Trigonal Ca2PbS3 from first principles

Ca2PbS3 was built from Ca2SnS3 (P-3m1) by replacing Sn by Pb.

PBEsol: plane-wave DFT (VASP), gave the structure
HSE06: hybrid DFT (VASP), relaxed for itself

Computing times, on virtual CPUs of a shared AMD EPYC server
Method | k-points | One run
PBEsol (VASP) | 8×8×3 | not given
r2SCAN (VASP) | 8×8×3 | not given
MS1 (VASP) | 8×8×3 | not given
B3PW91 (PySCF) | 4×4×2 | 55 min on 1 CPU
HSE06 (VASP) | 4×4×2 | not given
One run is the wall time to compute the 6-atom cell from scratch, at fixed geometry with those k-points, plus any analysis of its bands, orbitals and charges, which differs between methods. Semilocal runs correct the energies, forces and stresses of HSE06 (VASP) for a coarse k-mesh, and a single run's time leaves them out.

Spin-orbit coupling is left out of the properties listed below, though the crystal holds Pb. The formation energy's elemental references include the S8 molecule. For the thermal conductivity, force constants were fitted to randomly displaced supercells, with k-meshes of their own, for the phonons' Boltzmann equation with three-phonon, four-phonon and isotope scattering. The crystal is perfect, ordered and at its 0 K volume, and conduction and scattering by electrons are left out. With r2SCAN or PBEsol, half of about 90 measured crystals came within a fifth and nine in ten within a factor of 2, not counting the softest and most anharmonic, for which no value is given. Heat that tunnels between modes is added, by Wigner's formula. Where no program gave Born charges under r2SCAN, PBEsol's were used, which in eleven tests changed a value by up to 4%. A learned potential lacks long-range dipole forces, and is typically 10 to 25% from DFT. The HSE06 k-mesh is coarse, which can put its gap about 0.05 eV off.

The crystal is trigonal (P-3m1). Its primitive cell in POSCAR format:
Ca2PbS3
1.0
4.0403 0 0
-2.0202 3.499 0
0 0 10.0215
S Ca Pb
3 2 1
Direct
0 0 0.5
0.3333 0.6667 0.8195
0.6667 0.3333 0.1805
0.3333 0.6667 0.3391
0.6667 0.3333 0.6609
0 0 0

At 0 K, PBEsol finds no imaginary vibration at the zone centre.

Property | Method and value
Band gap (eV) | PBEsol gives 1.99, HSE06 gives 2.82
Formation energy (eV/atom) | PBEsol gives −1.639, HSE06 gives −1.703
Volume per atom (Å³) | PBEsol gives 23.61, HSE06 gives 24.40
Mean lattice thermal conductivity at 300 K (W/(m K)) | PBEsol gives 2.92

In PBEsol the gap is direct; the valence edge is mainly S p; the conduction edge is mainly Pb p and S s.